Computed properties of Ca5In4Al (P4/mmm)

Ca5In4Al was derived from Ca5Mg4Al (P4/mmm) by replacing Mg by In.

Our DFT code relaxed the cell in r2SCAN, with our DFT code's soft PAW datasets, plane waves to 500 eV, Gaussian smearing of 0.1 eV. A copy was also relaxed with the hybrid HSE06 (our DFT code) and PBEsol (our DFT code).

Computing times, on virtual CPUs of a shared AMD EPYC server
Method | k-points | One run
r2SCAN (our DFT code) | 9×9×2 | 73 s on 1 CPU
PBEsol (our DFT code) | 9×9×2 | 45 s on 1 CPU
r2SCAN+SOC (our DFT code) | 9×9×2 | 1.7 min on 2 CPUs
M06-SX (VASP) | 8×8×2 | not given
HSE06 (our DFT code) | 9×9×2 | 89 s on 8 CPUs
One run is the wall time to compute the 10-atom cell from scratch, at fixed geometry with those k-points, plus any analysis of its bands, orbitals and charges, which differs between methods. M06-SX (VASP) takes its exact exchange from every second k-point along each axis.

A machine-learned potential finds that this structure, once disturbed, distorts and gains at least 11 meV per atom. HSE06 tends to make a metal's bands too wide and its moments too large, so a GGA is often nearer to measurement. The density of states is a broadened average over interpolated bands, and can be 20% or more from the value at the Fermi level itself.

The crystal is tetragonal (P4/mmm). Its primitive cell in extended XYZ format, in Å:
10
Lattice="3.8121 0 0 0 3.8121 0 0 0 19.1182" pbc="T T T"
In 1.906 1.906 1.926
In 1.906 1.906 17.192
In 1.906 1.906 5.846
In 1.906 1.906 13.272
Al 1.906 1.906 9.559
Ca 0 0 0
Ca 0 0 3.879
Ca 0 0 15.239
Ca 0 0 7.757
Ca 0 0 11.361

At 0 K, PBEsol finds no imaginary vibration at the zone centre, though the machine-learned potential PET-OMAD-S finds it unstable, with imaginary vibration in a supercell of 40 atoms (down to 31i cm⁻¹).

Property | Method and value
Formation energy (eV/atom) | r2SCAN gives −0.499, HSE06 gives −0.426, PBEsol gives −0.447
Volume per atom (Å³) | r2SCAN gives 27.78, HSE06 gives 28.19, PBEsol gives 26.83
Bulk modulus (GPa) | r2SCAN gives 38, PBEsol gives 39
Density of states at E_F (states/eV per atom) | r2SCAN gives 0.42, HSE06 gives 0.37, PBEsol gives 0.45
Shear modulus (GPa) | r2SCAN gives 22, PBEsol gives 23
Highest phonon at Γ (cm⁻¹) | PBEsol gives 217

It has no band gap in r2SCAN. It has none in M06-SX or HSE06 either. r2SCAN-L in the program VASP has no result, as it failed a test of convergence.